Relaxed structures from a DFT study of Sn on Zr's site in Pb2ZrTiO6 (R3m)

They can include metastable forms and reference structures, such as a clean host or a free molecule. Learned potentials proposed many of the starting structures, and made any amorphous part.

A periodic cell (O36Pb12SnTi6Zr5), relaxed in r2SCAN:
60
Lattice="5.7339 -6.621 -4.7477 -2.867 8.2762 -4.7477 5.7339 6.621 4.7477" pbc="T T T"
O 4.198 2.376 -7.634
Ti 2.904 1.677 -6.267
O 5.688 -1.661 -5.323
O 4.223 0.796 -5.27
O 2.776 3.302 -5.306
O 1.448 5.817 -5.313
O 4.308 5.761 -5.298
O 7.142 5.757 -5.307
Pb 2.993 -1.597 -4.811
Pb 0.104 3.271 -4.818
Pb 5.788 3.341 -4.803
Zr 5.816 0.003 -3.885
Zr 2.886 4.979 -3.883
Zr 8.631 4.956 -3.904
O 4.281 -0.908 -2.882
O 7.263 -0.942 -2.859
O 5.645 1.729 -2.852
O 4.321 4.038 -2.856
O 1.3 4.095 -2.881
O 7.043 4.071 -2.876
O 7.184 9.01 -2.881
O 1.495 9.129 -2.929
O 2.728 6.722 -2.849
O 8.459 6.684 -2.842
O 4.203 9.02 -2.831
Pb 5.623 -3.207 -2.462
Pb 3.065 1.684 -2.505
Pb 8.793 1.731 -2.486
Pb 0.123 6.651 -2.481
Pb 5.91 6.691 -2.49
Ti 2.804 -1.669 -1.497
Ti 8.574 -1.629 -1.49
Ti 0.043 3.31 -1.506
Ti 5.778 3.331 -1.511
Ti 2.926 8.249 -1.492
O 2.953 0.028 -0.553
O 5.689 4.958 -0.552
O 1.375 7.484 -0.589
O 7.118 7.48 -0.563
O 2.793 9.923 -0.564
O 8.642 -0.033 -0.534
O 1.431 2.482 -0.527
O 4.28 2.482 -0.548
O 7.144 2.481 -0.546
O 10.048 2.452 -0.539
O 4.244 7.451 -0.497
O 4.346 12.454 -0.455
Pb 5.609 0.019 -0.066
Pb 11.375 0.015 -0.048
Pb 2.984 4.911 -0.049
Sn 2.795 1.633 0.784
Zr 8.539 1.683 0.874
Zr 5.791 6.581 0.888
O 2.981 3.36 1.83
O 8.677 3.399 1.928
O 4.237 5.733 1.897
O 7.312 5.756 1.903
O 5.662 8.353 1.891
O 4.301 10.632 1.932
Pb 5.452 3.176 2.221

A periodic cell (O36Pb12SnTi6Zr5, charge +2), relaxed in r2SCAN:
60
Lattice="5.7339 -6.621 -4.7477 -2.867 8.2762 -4.7477 5.7339 6.621 4.7477" pbc="T T T"
O 4.18 2.356 -7.674
Ti 2.937 1.648 -6.253
O 5.655 -1.661 -5.336
O 1.42 5.629 -5.342
O 7.108 5.743 -5.286
O 4.235 5.882 -5.287
O 4.207 0.769 -5.216
O 2.835 3.242 -5.222
Pb 0.185 3.341 -4.881
Pb 5.874 3.253 -4.904
Pb 3.058 -1.616 -4.85
Pb 8.451 8.229 -4.78
Zr 5.872 -0.058 -3.925
Zr 8.631 4.915 -3.935
Zr 2.913 5.03 -3.887
O 7.305 -1.035 -2.896
O 1.273 4.149 -2.889
O 2.599 6.845 -2.914
O 3.995 9.124 -2.883
O 4.345 -0.992 -2.848
O 5.622 1.661 -2.804
O 7.037 4.062 -2.821
O 8.449 6.653 -2.848
O 7.148 8.995 -2.837
O 1.606 -0.823 -2.744
Pb 3.184 1.808 -2.73
O 4.247 4.056 -2.743
Pb 5.725 -3.253 -2.478
Pb 8.798 1.764 -2.501
Pb 0.079 6.483 -2.548
Pb 6.01 6.563 -2.473
O 0.854 10.377 -2.518
Ti 2.9 -1.684 -1.509
Ti 8.64 -1.599 -1.497
Ti 0.001 3.292 -1.54
Ti 5.812 3.292 -1.508
Ti 3.008 8.185 -1.451
O 1.319 7.581 -0.654
O 1.342 2.439 -0.568
O 8.604 -0.018 -0.53
O 7.112 2.417 -0.541
O 4.203 2.476 -0.509
O 9.985 2.482 -0.529
O 5.693 4.913 -0.492
O 4.253 7.335 -0.503
O 7.148 7.432 -0.547
O 2.772 9.862 -0.538
O 4.336 12.398 -0.492
O 3.156 -0.17 -0.338
Pb 5.829 -0.045 -0.272
Pb 3.18 4.866 -0.185
Sn 2.691 1.532 0.558
Zr 8.551 1.667 0.89
Zr 5.86 6.611 0.932
O 2.796 3.29 1.923
O 8.564 3.384 1.924
O 4.283 5.651 1.907
O 5.607 8.368 1.89
O 4.287 10.651 1.945
Pb 5.873 3.368 2.233

A periodic cell (O36Pb12SnTi6Zr5, charge +4), relaxed in r2SCAN:
60
Lattice="5.7339 -6.621 -4.7477 -2.867 8.2762 -4.7477 5.7339 6.621 4.7477" pbc="T T T"
O 4.348 2.293 -7.639
Ti 2.919 1.639 -6.23
O 1.322 5.505 -5.409
O 5.76 -1.655 -5.346
O 7.102 5.696 -5.266
O 4.242 5.949 -5.257
O 4.207 0.706 -5.242
O 2.995 3.258 -5.247
Pb 3.053 -1.648 -4.908
Pb 5.774 3.234 -4.903
Pb 0.08 3.339 -4.884
Zr 5.883 -0.077 -3.91
Zr 2.842 5.016 -3.888
Zr 8.587 4.948 -3.834
O 4.366 -1.166 -2.864
O 7.481 -0.898 -2.908
O 5.569 1.655 -2.857
O 1.337 3.966 -2.894
O 2.555 6.802 -2.88
O 4.036 8.973 -2.941
Pb 3.086 1.859 -2.778
O 7.069 3.986 -2.846
O 4.281 4.135 -2.789
O 8.39 6.699 -2.817
O 7.227 9.248 -2.796
O 1.711 -0.653 -2.74
O 1.076 10.53 -2.577
Pb 5.693 -3.446 -2.506
Pb 8.743 1.777 -2.488
Pb 5.9 6.485 -2.457
Pb -0.003 6.613 -2.517
Pb 2.986 11.753 -2.218
Ti 2.937 -1.592 -1.543
Ti 0.003 3.308 -1.528
Ti 5.783 3.255 -1.523
Ti 2.999 8.156 -1.472
Ti 8.571 -1.632 -1.438
O 2.945 9.996 -0.702
O 8.738 -0.003 -0.552
O 7.045 2.312 -0.582
O 4.169 2.503 -0.56
O 5.793 4.931 -0.578
O 1.327 7.646 -0.623
O 1.278 2.367 -0.525
O 9.886 2.648 -0.469
O 4.202 7.29 -0.46
O 7.126 7.539 -0.525
O 4.183 12.571 -0.526
O 3.217 -0.175 -0.337
Pb 5.837 -0.012 -0.281
Pb 3.213 4.855 -0.186
Pb 11.352 -0.006 -0.049
Sn 2.734 1.558 0.557
Zr 8.509 1.633 0.876
Zr 5.914 6.623 0.918
O 7.999 3.371 1.93
O 4.607 5.236 1.906
O 4.346 10.711 1.914
O 2.83 3.237 1.951
O 5.485 8.265 1.989

A periodic cell (O36Pb12SnTi6Zr5, charge -2), relaxed in r2SCAN:
60
Lattice="5.7339 -6.621 -4.7477 -2.867 8.2762 -4.7477 5.7339 6.621 4.7477" pbc="T T T"
O 1.608 2.571 -7.612
O 4.239 1.857 -7.509
Ti 2.895 1.608 -6.226
O 1.443 5.668 -5.363
O 5.785 -1.678 -5.291
O 2.994 3.261 -5.293
O 4.338 5.782 -5.298
O 7.208 5.827 -5.266
O 4.131 0.615 -5.164
Pb 3.016 -1.673 -4.818
Pb 8.519 8.158 -4.762
Pb 5.679 3.28 -4.748
Zr 5.791 -0.027 -3.887
Zr 8.545 4.923 -3.869
Zr 2.87 4.972 -3.911
O 4.349 -1.056 -2.877
O 5.616 1.717 -2.866
O 7.048 3.996 -2.856
O 1.339 4.065 -2.945
O 4.363 4.116 -2.855
O 2.711 6.728 -2.892
O 1.728 9.239 -2.9
O 1.609 -0.773 -2.813
O 7.312 -0.83 -2.835
O 8.247 6.62 -2.801
O 4.365 8.936 -2.749
Pb 5.569 -3.305 -2.501
Pb 8.798 1.51 -2.499
Pb 0.011 6.53 -2.51
Pb 5.763 6.658 -2.467
Pb 2.962 1.689 -2.409
Ti -0.012 3.318 -1.552
Ti 2.828 -1.67 -1.495
Ti 8.594 -1.668 -1.498
Ti 5.769 3.3 -1.475
Ti 2.852 8.247 -1.528
O 1.333 2.351 -0.817
O 3.149 -0.048 -0.588
O 4.293 2.503 -0.614
O 9.972 2.58 -0.56
O 1.325 7.54 -0.593
O 6.995 7.547 -0.587
O 8.746 0.027 -0.512
O 7.062 2.423 -0.454
O 5.687 4.951 -0.493
O 4.16 7.322 -0.53
O 2.917 9.924 -0.538
O 4.34 12.536 -0.405
Pb 5.568 0.092 -0.102
Pb 5.717 9.945 -0.102
Pb 3.04 4.974 -0.045
Zr 8.576 1.636 0.868
Zr 5.822 6.628 0.869
Sn 2.7 1.67 0.97
O 5.509 8.438 1.768
O 8.604 3.394 1.912
O 3.222 3.627 1.928
O 4.244 5.953 1.931
O 4.384 10.852 1.906
Pb 5.562 3.17 2.251

A periodic cell (O36Pb12SnTi6Zr5, charge +3, atomic moments summing to 0.9 μB), relaxed in r2SCAN:
60
Lattice="5.7339 -6.621 -4.7477 -2.867 8.2762 -4.7477 5.7339 6.621 4.7477" pbc="T T T"
O 4.308 2.252 -7.677
Ti 2.922 1.63 -6.239
O 5.719 -1.667 -5.34
O 2.986 3.261 -5.266
O 1.379 5.55 -5.348
O 7.093 5.739 -5.268
O 4.225 5.962 -5.259
O 4.215 0.726 -5.241
Pb 3.074 -1.677 -4.88
Pb 5.827 3.224 -4.871
Pb 0.099 3.351 -4.844
Zr 5.862 -0.07 -3.913
Zr 8.607 4.915 -3.931
Zr 2.88 5.046 -3.884
O 7.387 -0.917 -2.895
O 1.354 3.994 -2.894
O 2.57 6.846 -2.91
O 4.036 9.069 -2.886
O 4.376 -1.064 -2.834
O 5.589 1.682 -2.831
O 7.052 4.038 -2.82
O 4.277 4.094 -2.775
O 8.418 6.662 -2.843
O 7.261 9.137 -2.84
O 1.629 -0.802 -2.746
Pb 3.098 1.883 -2.739
Pb 5.646 -3.382 -2.472
Pb 8.779 1.758 -2.494
Pb 5.975 6.478 -2.461
Pb -0.012 6.587 -2.522
O 0.855 10.504 -2.507
Ti 2.928 -1.654 -1.53
Ti 8.616 -1.598 -1.469
Ti 0.006 3.302 -1.535
Ti 5.793 3.267 -1.501
Ti 2.999 8.176 -1.45
O 1.302 7.618 -0.651
O 8.695 0.013 -0.551
O 2.824 9.889 -0.581
O 1.289 2.361 -0.547
O 7.071 2.385 -0.529
O 4.168 2.514 -0.52
O 9.925 2.591 -0.53
O 5.738 4.93 -0.53
O 4.21 7.295 -0.473
O 7.135 7.505 -0.536
O 4.285 12.443 -0.531
O 3.219 -0.181 -0.345
Pb 5.837 -0.054 -0.271
Pb 3.155 4.913 -0.177
Pb 11.345 -0.061 -0.045
Sn 2.712 1.526 0.541
Zr 8.552 1.641 0.892
Zr 5.876 6.61 0.922
O 8.478 3.382 1.916
O 4.369 5.485 1.884
O 5.528 8.313 1.929
O 4.35 10.699 1.893
O 2.728 3.294 1.95
Pb 5.894 3.424 2.298

A periodic cell (O36Pb12SnTi6Zr5, charge +4), relaxed in r2SCAN:
60
Lattice="5.7339 -6.621 -4.7477 -2.867 8.2762 -4.7477 5.7339 6.621 4.7477" pbc="T T T"
O 4.006 2.722 -7.653
O 3.57 -0.03 -7.632
Ti 2.851 1.755 -6.243
O 4.502 1.065 -5.382
O 2.614 3.311 -5.277
O 1.523 6.07 -5.32
O 5.436 -1.644 -5.234
O 4.412 5.62 -5.197
O 7.257 5.932 -5.18
Pb 5.735 3.32 -4.893
Zr 8.628 4.846 -3.883
Zr 2.809 5.044 -3.879
Zr 5.769 0.066 -3.811
O 3.173 -3.157 -2.855
O 3.913 -0.224 -2.883
O 0.709 1.817 -2.917
O 1.123 8.51 -2.918
O 7.13 -0.992 -2.759
O 6.012 1.811 -2.849
O 3.873 3.574 -2.802
O 6.948 4.314 -2.793
O 0.985 4.803 -2.836
O 3.201 6.688 -2.784
O 7.134 8.793 -2.822
O 4.075 9.255 -2.798
Pb 5.829 -3.295 -2.508
Pb 8.594 1.531 -2.481
Pb 5.788 6.606 -2.545
Pb -0.017 6.686 -2.254
Pb 2.856 1.674 -2.242
Ti 2.816 -1.734 -1.526
Ti 5.821 3.277 -1.463
Ti -0.089 3.355 -1.46
Ti 2.97 8.225 -1.465
Ti 8.631 -1.654 -1.416
O 2.507 0.11 -0.628
O 1.608 2.746 -0.591
O 1.501 7.21 -0.593
O 7.352 7.23 -0.603
O 4.435 12.199 -0.569
O 8.446 -0.033 -0.466
O 4.365 2.177 -0.526
O 10.2 2.304 -0.516
O 7.216 2.63 -0.471
O 5.5 4.926 -0.534
O 2.61 9.88 -0.546
O 4.38 7.674 -0.414
Pb 5.716 -0.017 -0.096
Pb 2.894 4.92 -0.055
Pb 8.583 5.037 -0.131
Pb 5.751 9.93 -0.135
Sn 2.815 1.629 0.855
Zr 8.612 1.649 0.924
Zr 5.787 6.576 0.862
O 3.087 3.344 1.92
O 7.114 5.484 1.88
O 4.29 10.298 1.878
O 4.196 5.937 1.985
Pb 5.678 3.336 2.233
Pb 5.759 6.576 4.633

A periodic cell (O36Pb12SnTi6Zr5, charge +2), relaxed in HSE06:
60
Lattice="5.7339 -6.621 -4.7477 -2.867 8.2762 -4.7477 5.7339 6.621 4.7477" pbc="T T T"
O 4.165 2.358 -7.704
Ti 2.939 1.652 -6.239
O 5.668 -1.661 -5.35
O 1.419 5.661 -5.353
O 4.218 0.79 -5.257
O 7.101 5.752 -5.293
O 4.241 5.874 -5.293
O 2.83 3.24 -5.249
Pb 5.88 3.257 -4.891
Pb 3.058 -1.617 -4.802
Pb 0.18 3.337 -4.842
Pb 8.453 8.222 -4.727
Zr 5.873 -0.059 -3.907
Zr 8.634 4.912 -3.925
Zr 2.912 5.032 -3.885
O 4.332 -0.985 -2.878
O 7.291 -1.026 -2.887
O 1.275 4.149 -2.903
O 8.447 6.646 -2.859
O 2.618 6.833 -2.913
O 7.138 8.994 -2.853
O 4.004 9.115 -2.888
O 5.63 1.667 -2.83
O 4.247 4.052 -2.774
O 7.042 4.063 -2.828
Pb 3.22 1.818 -2.706
Pb 5.721 -3.251 -2.45
Pb 8.813 1.757 -2.486
Pb 0.086 6.49 -2.51
Pb 6.022 6.569 -2.455
O 0.839 10.376 -2.546
Ti 2.889 -1.691 -1.497
Ti 8.64 -1.594 -1.476
Ti -0.004 3.302 -1.531
Ti 5.822 3.298 -1.504
Ti 3.022 8.184 -1.434
O 1.346 7.556 -0.65
O 1.332 2.468 -0.571
O 7.156 7.424 -0.551
O 8.575 -0.03 -0.533
O 7.093 2.425 -0.542
O 4.197 2.466 -0.545
O 9.98 2.489 -0.549
O 5.691 4.904 -0.507
O 4.252 7.352 -0.503
O 2.783 9.854 -0.54
O 4.337 12.388 -0.509
O 3.102 -0.161 -0.385
Pb 5.84 -0.053 -0.238
Pb 3.189 4.877 -0.136
Sn 2.682 1.537 0.544
Zr 8.554 1.665 0.897
Zr 5.862 6.612 0.945
O 2.819 3.268 1.926
O 8.558 3.375 1.914
O 4.273 5.665 1.895
O 5.616 8.365 1.885
O 4.29 10.649 1.93
O 7.321 5.763 1.984
Pb 5.863 3.359 2.255

A periodic cell (O36Pb12SnTi6Zr5), relaxed in HSE06:
60
Lattice="5.7339 -6.621 -4.7477 -2.867 8.2762 -4.7477 5.7339 6.621 4.7477" pbc="T T T"
O 4.186 2.379 -7.649
Ti 2.909 1.674 -6.245
O 5.703 -1.671 -5.337
O 4.226 0.807 -5.293
O 2.788 3.291 -5.317
O 1.438 5.815 -5.33
O 4.308 5.768 -5.308
O 7.13 5.756 -5.329
Pb 2.99 -1.605 -4.762
Pb 0.09 3.271 -4.774
Pb 5.778 3.339 -4.771
Zr 5.815 0.005 -3.875
Zr 2.887 4.979 -3.873
Zr 8.628 4.958 -3.895
O 4.277 -0.901 -2.903
O 7.258 -0.935 -2.866
O 5.66 1.73 -2.865
O 4.327 4.047 -2.867
O 1.308 4.091 -2.89
O 7.047 4.074 -2.885
O 2.744 6.719 -2.861
O 8.468 6.683 -2.86
O 7.188 9.016 -2.892
O 1.489 9.118 -2.949
O 4.199 9.022 -2.845
Pb 3.075 1.68 -2.486
Pb 8.801 1.739 -2.459
Pb 0.125 6.668 -2.454
Pb 5.917 6.695 -2.465
Pb 5.631 -3.21 -2.436
Ti 2.799 -1.677 -1.482
Ti 8.568 -1.62 -1.472
Ti 0.041 3.317 -1.492
Ti 5.787 3.332 -1.493
Ti 2.929 8.251 -1.476
O 2.929 0.02 -0.573
O 8.631 -0.038 -0.55
O 4.281 2.482 -0.577
O 7.141 2.488 -0.554
O 10.049 2.459 -0.559
O 5.704 4.949 -0.561
O 1.388 7.478 -0.592
O 7.127 7.472 -0.571
O 2.796 9.918 -0.579
O 1.422 2.482 -0.546
O 4.238 7.459 -0.517
O 4.347 12.446 -0.48
Pb 5.613 0.025 -0.025
Pb 11.387 0.017 -0.006
Pb 2.972 4.908 -0.008
Sn 2.792 1.629 0.781
Zr 8.541 1.679 0.888
Zr 5.789 6.584 0.901
O 2.969 3.362 1.813
O 8.662 3.395 1.912
O 4.235 5.727 1.876
O 7.301 5.75 1.895
O 5.675 8.352 1.88
O 4.305 10.639 1.907
Pb 5.438 3.171 2.242

A periodic cell (O36Pb12SnTi6Zr5, charge -2), relaxed in HSE06:
60
Lattice="5.7339 -6.621 -4.7477 -2.867 8.2762 -4.7477 5.7339 6.621 4.7477" pbc="T T T"
O 4.22 1.911 -7.452
Ti 2.916 1.615 -6.18
O 1.477 5.709 -5.386
O 5.735 -1.649 -5.335
O 2.912 3.273 -5.308
O 4.356 5.784 -5.303
O 7.232 5.873 -5.269
O 4.146 0.671 -5.143
Pb 3.018 -1.672 -4.769
Pb 5.674 3.261 -4.68
Pb 8.536 8.18 -4.679
Zr 5.789 -0.033 -3.87
Zr 8.55 4.937 -3.877
Zr 2.866 4.983 -3.906
O 1.302 4.129 -2.977
O 4.345 -1.042 -2.901
O 7.302 -0.883 -2.856
O 5.7 1.719 -2.876
O 7.032 4.047 -2.884
O 4.345 4.085 -2.886
O 2.722 6.734 -2.908
O 7.291 9.123 -2.893
O 1.667 9.204 -2.89
O 8.317 6.614 -2.794
O 4.296 8.979 -2.8
Pb 5.513 -3.315 -2.487
Pb 8.817 1.494 -2.484
Pb 0.022 6.53 -2.461
Pb 2.707 11.434 -2.462
Pb 5.802 6.66 -2.44
Pb 2.961 1.699 -2.344
Ti -0.046 3.326 -1.56
Ti 2.818 -1.679 -1.501
Ti 8.589 -1.679 -1.47
Ti 5.79 3.302 -1.463
Ti 2.865 8.236 -1.503
O 1.333 2.458 -0.886
O 3.12 -0.087 -0.627
O 8.703 0.035 -0.551
O 4.345 2.506 -0.641
O 9.985 2.54 -0.585
O 4.183 7.364 -0.564
O 1.363 7.487 -0.603
O 7.021 7.499 -0.593
O 2.863 9.92 -0.561
O 7.101 2.48 -0.483
O 5.695 4.965 -0.528
O 4.358 12.487 -0.456
Pb 5.545 0.071 -0.05
Pb 5.724 9.943 -0.06
Pb 3.03 4.96 0.026
Zr 8.556 1.621 0.857
Zr 5.82 6.615 0.871
Sn 2.715 1.672 1.036
O 5.551 8.427 1.751
O 8.655 3.376 1.884
O 7.326 5.794 1.909
O 4.225 5.955 1.891
O 4.367 10.8 1.856
O 3.239 3.616 1.974

A periodic cell (O36Pb12SnTi6Zr5, charge +1, net moment 1 μB), relaxed in HSE06:
60
Lattice="5.7339 -6.621 -4.7477 -2.867 8.2762 -4.7477 5.7339 6.621 4.7477" pbc="T T T"
O 4.112 2.535 -7.674
Ti 2.915 1.671 -6.238
O 5.628 -1.658 -5.34
O 4.292 0.876 -5.32
O 2.783 3.296 -5.295
O 4.314 5.741 -5.316
O 1.422 5.819 -5.325
O 7.162 5.816 -5.321
Pb 5.811 3.293 -4.806
Pb 0.08 3.376 -4.784
Pb 2.925 -1.621 -4.747
Zr 5.798 -0.03 -3.885
Zr 2.9 5.004 -3.86
Zr 8.616 4.951 -3.895
O 4.168 -0.785 -2.87
O 5.689 1.729 -2.898
O 7.031 4.109 -2.872
O 1.266 4.212 -2.89
O 8.572 6.696 -2.88
O 2.796 6.78 -2.897
O 1.37 9.007 -2.851
O 7.144 8.96 -2.857
O 4.145 9.101 -2.887
O 7.21 -0.973 -2.849
O 4.295 4.026 -2.828
Pb 3.119 1.679 -2.541
Pb 5.934 6.691 -2.46
Pb 5.821 -3.333 -2.436
Pb 8.686 1.733 -2.436
Pb 0.094 6.541 -2.416
Ti 2.893 -1.639 -1.471
Ti 8.607 -1.64 -1.484
Ti 0.014 3.287 -1.511
Ti 5.76 3.353 -1.496
Ti 2.957 8.23 -1.462
O 4.296 2.386 -0.571
O 10.043 2.426 -0.573
O 1.417 2.54 -0.562
O 7.148 2.468 -0.588
O 1.457 7.389 -0.565
O 7.204 7.389 -0.565
O 4.314 7.475 -0.55
O 2.735 9.892 -0.594
O 4.326 12.353 -0.556
O 2.806 -0.014 -0.499
O 8.507 -0.05 -0.546
O 5.68 4.914 -0.524
Pb 5.852 0.069 -0.103
Pb 11.454 -0.004 -0.009
Pb 2.962 4.925 0.003
Sn 2.781 1.665 0.724
Zr 8.594 1.689 0.897
Zr 5.779 6.647 0.906
O 2.931 3.341 1.819
O 8.637 3.415 1.882
O 7.191 5.672 1.916
O 4.206 5.765 1.881
O 5.745 8.395 1.875
O 4.3 10.626 1.886
Pb 5.761 3.428 2.299

A periodic cell (O36Pb12SnTi6Zr5, charge +4), relaxed in HSE06:
60
Lattice="5.7339 -6.621 -4.7477 -2.867 8.2762 -4.7477 5.7339 6.621 4.7477" pbc="T T T"
O 4.332 2.312 -7.666
Pb 2.821 4.807 -7.224
Ti 2.918 1.63 -6.208
O 5.747 -1.653 -5.356
O 1.315 5.537 -5.419
O 4.213 0.73 -5.26
O 2.96 3.252 -5.269
O 7.093 5.705 -5.27
O 4.239 5.932 -5.267
Pb 3.061 -1.64 -4.868
Pb 5.799 3.224 -4.892
Pb 0.068 3.346 -4.843
Pb 8.475 8.274 -4.748
Zr 5.901 -0.091 -3.892
Zr 2.835 5.009 -3.873
Zr 8.589 4.957 -3.83
O 4.05 8.931 -2.951
O 4.361 -1.165 -2.877
O 7.478 -0.915 -2.904
O 5.578 1.645 -2.884
O 1.327 3.99 -2.901
O 7.073 3.987 -2.864
O 2.572 6.785 -2.875
O 1.727 -0.664 -2.768
Pb 3.115 1.867 -2.755
O 4.277 4.109 -2.828
O 8.393 6.697 -2.817
O 7.204 9.243 -2.819
O 1.105 10.565 -2.622
Pb 8.761 1.783 -2.465
Pb 0.011 6.608 -2.48
Pb 5.903 6.491 -2.437
Pb 2.974 11.773 -2.163
Ti 2.931 -1.576 -1.526
Ti -0.002 3.32 -1.513
Ti 5.794 3.259 -1.523
Ti 3.015 8.147 -1.459
Ti 8.55 -1.639 -1.413
O 2.952 10.003 -0.726
O 8.69 -0.018 -0.554
O 7.03 2.311 -0.601
O 4.16 2.507 -0.602
O 5.787 4.922 -0.606
O 1.349 7.629 -0.624
O 1.278 2.41 -0.533
O 9.886 2.645 -0.483
O 4.208 7.309 -0.463
O 7.142 7.515 -0.533
O 4.18 12.584 -0.521
O 3.179 -0.153 -0.374
Pb 5.846 -0.036 -0.246
Pb 3.226 4.852 -0.154
Sn 2.722 1.575 0.545
Zr 8.485 1.633 0.887
Zr 5.934 6.629 0.936
O 2.866 3.234 1.935
O 7.927 3.35 1.92
O 4.658 5.219 1.897
O 4.337 10.705 1.907
O 5.501 8.272 1.974

A periodic cell (O36Pb12SnTi6Zr5, charge +3, net moment 1 μB), relaxed in HSE06:
60
Lattice="5.7339 -6.621 -4.7477 -2.867 8.2762 -4.7477 5.7339 6.621 4.7477" pbc="T T T"
O 4.287 2.339 -7.732
Ti 2.895 1.616 -6.207
O 5.645 -1.653 -5.353
O 1.429 5.631 -5.37
O 4.229 0.797 -5.261
O 2.884 3.255 -5.287
O 7.124 5.811 -5.273
O 4.269 5.903 -5.261
Pb 3.07 -1.674 -4.849
Pb 5.84 3.19 -4.769
Pb 0.103 3.377 -4.814
Pb 8.489 8.187 -4.723
Zr 8.617 4.914 -3.952
Zr 5.874 -0.096 -3.892
Zr 2.882 5.039 -3.88
O 4.291 -0.985 -2.876
O 7.308 -0.982 -2.864
O 1.289 4.106 -2.905
O 8.482 6.656 -2.854
O 2.631 6.828 -2.906
O 4.052 9.078 -2.872
O 7.231 9.057 -2.861
O 5.613 1.683 -2.847
Pb 3.195 1.851 -2.756
O 4.249 4.035 -2.803
O 7.027 4.063 -2.818
Pb 8.832 1.775 -2.506
Pb 6.004 6.503 -2.458
Pb 0.013 6.562 -2.474
O 0.755 10.554 -2.535
Pb 5.66 -3.407 -2.448
Ti 2.958 -1.677 -1.543
Ti -0.008 3.313 -1.536
Ti 5.816 3.286 -1.476
Ti 8.627 -1.562 -1.433
Ti 3.02 8.19 -1.429
O 1.311 2.487 -0.566
O 9.949 2.54 -0.553
O 1.352 7.526 -0.634
O 8.59 0.012 -0.526
O 7.068 2.441 -0.505
O 4.169 2.47 -0.515
O 5.669 4.919 -0.541
O 4.237 7.323 -0.491
O 7.169 7.426 -0.54
O 2.784 9.835 -0.533
O 4.338 12.344 -0.533
O 3.116 -0.185 -0.443
Pb 5.907 -0.071 -0.214
Pb 3.161 4.982 -0.194
Sn 2.674 1.506 0.447
Zr 8.571 1.639 0.9
Zr 5.841 6.606 0.946
O 8.584 3.363 1.904
O 4.266 5.593 1.864
O 5.589 8.334 1.91
O 4.303 10.649 1.893
O 2.796 3.296 1.996
O 7.261 5.677 1.978
Pb 5.993 3.456 2.263

A periodic cell (O36Pb12SnTi6Zr5, charge +4), relaxed in HSE06:
60
Lattice="5.7339 -6.621 -4.7477 -2.867 8.2762 -4.7477 5.7339 6.621 4.7477" pbc="T T T"
O 3.614 -0.068 -7.653
O 3.98 2.708 -7.692
Ti 2.844 1.776 -6.245
O 4.525 1.08 -5.434
O 2.627 3.315 -5.319
O 1.506 6.074 -5.339
O 5.445 -1.655 -5.205
O 4.401 5.655 -5.197
O 7.231 5.896 -5.193
Pb 5.774 3.324 -4.87
Pb 2.865 -1.557 -4.843
Zr 8.643 4.834 -3.857
Zr 2.785 5.06 -3.866
Zr 5.771 0.095 -3.812
O 3.165 -3.169 -2.853
O 3.912 -0.156 -2.924
O 0.743 1.779 -2.937
O 6.004 1.845 -2.862
O 1.08 8.498 -2.948
O 7.141 -0.941 -2.767
O 3.757 3.548 -2.826
O 6.981 4.307 -2.776
O 0.963 4.889 -2.837
O 3.197 6.692 -2.788
O 7.135 8.797 -2.832
O 4.097 9.232 -2.784
Pb 5.859 -3.304 -2.499
Pb 8.607 1.487 -2.457
Pb 5.807 6.597 -2.518
Pb 2.849 1.669 -2.257
Pb -0.019 6.724 -2.268
Ti 2.8 -1.76 -1.52
Ti 8.618 -1.652 -1.379
Ti 5.851 3.255 -1.433
Ti -0.109 3.381 -1.424
Ti 2.998 8.212 -1.444
O 2.5 0.122 -0.672
O 1.589 2.742 -0.619
O 1.491 7.237 -0.611
O 7.364 7.238 -0.632
O 4.431 12.203 -0.59
O 8.478 -0.042 -0.467
O 4.344 2.191 -0.536
O 10.198 2.327 -0.516
O 7.2 2.6 -0.463
O 5.533 4.91 -0.546
O 2.641 9.863 -0.537
O 4.377 7.657 -0.411
Pb 5.695 -0.019 -0.062
Pb 5.744 9.898 -0.082
Pb 2.901 4.897 -0.015
Sn 2.79 1.624 0.837
Zr 5.808 6.555 0.874
Zr 8.608 1.645 0.959
O 3.044 3.337 1.902
O 7.129 5.468 1.862
O 4.304 10.289 1.877
O 4.228 5.919 1.972
Pb 5.652 3.347 2.266
Pb 5.761 6.593 4.656

A periodic cell (O36Pb12SnTi6Zr5, charge +2), relaxed in DD-RSH-CAM:
60
Lattice="5.7339 -6.621 -4.7477 -2.867 8.2762 -4.7477 5.7339 6.621 4.7477" pbc="T T T"
O 4.143 2.367 -7.716
Ti 2.936 1.653 -6.237
O 5.666 -1.655 -5.365
O 1.428 5.688 -5.353
O 4.231 0.806 -5.285
O 2.821 3.25 -5.276
O 7.097 5.749 -5.305
O 4.24 5.87 -5.293
Pb 5.908 3.254 -4.883
Pb 3.059 -1.615 -4.772
Pb 0.185 3.34 -4.813
Pb 8.454 8.221 -4.708
Zr 5.875 -0.064 -3.902
Zr 8.634 4.907 -3.918
Zr 2.909 5.024 -3.875
O 4.322 -0.971 -2.891
O 7.286 -1.013 -2.876
O 1.272 4.152 -2.905
O 8.451 6.648 -2.872
O 2.651 6.824 -2.902
O 7.137 8.987 -2.869
O 4.014 9.104 -2.88
O 5.629 1.667 -2.836
O 4.253 4.035 -2.796
O 7.042 4.057 -2.825
Pb 3.24 1.827 -2.697
O 0.806 10.393 -2.577
Pb 8.814 1.756 -2.466
Pb 0.099 6.488 -2.468
Pb 5.721 -3.251 -2.434
Pb 6.037 6.563 -2.432
Ti 2.88 -1.692 -1.491
Ti 8.632 -1.592 -1.474
Ti -0.008 3.3 -1.532
Ti 5.822 3.295 -1.504
Ti 3.029 8.181 -1.428
O 1.324 2.485 -0.572
O 4.183 2.461 -0.568
O 9.974 2.49 -0.56
O 7.163 7.415 -0.553
O 1.364 7.54 -0.65
O 2.772 9.857 -0.554
O 8.565 -0.033 -0.536
O 7.086 2.42 -0.545
O 5.678 4.897 -0.521
O 4.263 7.36 -0.503
O 4.338 12.377 -0.514
O 3.064 -0.146 -0.419
Pb 5.877 -0.069 -0.209
Pb 3.203 4.881 -0.116
Sn 2.658 1.543 0.532
Zr 8.548 1.67 0.903
Zr 5.86 6.615 0.953
O 2.813 3.283 1.914
O 8.575 3.374 1.918
O 4.265 5.669 1.892
O 5.627 8.363 1.885
O 4.3 10.648 1.917
O 7.313 5.736 1.968
Pb 5.85 3.348 2.286
